Monoclinic Cd7NiO8 from first principles

The starting structure is that of MgZn7O8 (P3m1), with Mg replaced by Ni, and Zn replaced by Cd.

VASP relaxed the atoms and the lattice in PBE+U, with PBE PAW potentials (O, Ni_pv, Cd), a 520 eV cutoff, Gaussian smearing of 0.05 eV, U = 6.2 eV on Ni d and 4×4×4 k-points along the computed cell's own vectors. r2SCAN was run once at that geometry, with no U, from the same starting spins. The spins are collinear and spin–orbit coupling is left out, so no moment has an orbital part. An atom's moment is the part within a sphere round it, so the atoms' moments needn't add up to the cell's. In a test, such moments on V to Ni lay typically 0.2 to 0.4 μB from measured ordered moments.

Computing times, on virtual CPUs of a shared server
Method | k-points | Work | Runs | Total CPU time
PBE+U (VASP) | 4×4×4 | 1 cell of 16 atoms, relaxed | 17 | 8.5 h
r2SCAN (VASP) | 4×4×4 | 1 cell of 16 atoms, fixed geometry | 1 | 56 min
A total includes any relaxation, mostly from another method's geometry, and further runs for band edges, spin states, other properties or references, whose cells and meshes can differ.

In a metal, r2SCAN tends to overstate moments. The PBE+U formation energy is against the pure elements, each relaxed by the same method but with no U on Ni. It includes the fitted corrections of Wang et al. (2021) that the Materials Project uses: −0.687 eV for each O and −2.541 eV for each Ni. In a test on known compounds, such values lay typically 0.05 eV per atom from measured enthalpies, and over 0.18 in one case of ten. It doesn't show whether the crystal is stable against other compounds.

Net spin moment of the 16-atom cell: PBE+U gives 2.03 μB, r2SCAN gives 2.03 μB
Formation energy: PBE+U gives −1.304 eV/atom
Volume: PBE+U gives 16.35 Å³ per atom

In PBE+U the state given has parallel spins, and no gap or one of under 0.1 eV. Its spins started with sizes of 3 μB on Ni. The crystal was relaxed from a start with parallel spins. No other order was tried, so the true one is left open. While the symmetry was kept, the lowest of these states had partly filled d levels and no gap. So it was relaxed again with no symmetry, which lets the d orbitals fill otherwise. That lowered it by 55 meV per atom, and gave the structure and values here. The orders weren't compared again. Any distortions of under 0.02 Å were then averaged out. The crystal started in the space group P3m1 and ended in Cm. That change may belong to this one state at 0 K, and need not be seen in a sample.

The crystal is monoclinic (Cm). Its 16-atom cell in JSON:
{"lattice_angstrom": [[7.3577, 0.0, 0.0], [-3.6788, 6.2483, 0.0041], [0.0, 0.0037, 5.6887]], "species": ["O", "O", "O", "O", "O", "O", "O", "O", "Ni", "Cd", "Cd", "Cd", "Cd", "Cd", "Cd", "Cd"], "fractional": [[0.997, 0.9937, 0.841], [0.6698, 0.3393, 0.3851], [0.0041, 0.4992, 0.8862], [0.4954, 0.4992, 0.8862], [0.4989, 0.9976, 0.8859], [0.1592, 0.8475, 0.3913], [0.6885, 0.8475, 0.3913], [0.1505, 0.3009, 0.3919], [0.9951, 0.99, 0.4913], [0.4994, 0.9985, 0.4917], [0.1648, 0.8393, 0.9942], [0.6747, 0.8393, 0.9942], [0.0051, 0.4982, 0.4917], [0.4934, 0.4982, 0.4917], [0.1605, 0.3208, 0.9945], [0.669, 0.3378, 0.9918]]}

Spin moments in μB, in the same order of atoms:
PBE+U: 0.03 0.00 0.00 0.00 0.00 0.03 0.03 0.03 1.81 0.00 0.00 0.00 0.00 0.00 0.00 0.00
r2SCAN: 0.06 0.00 0.00 0.00 0.00 0.05 0.05 0.06 1.69 0.00 0.00 0.00 0.00 0.00 0.00 0.00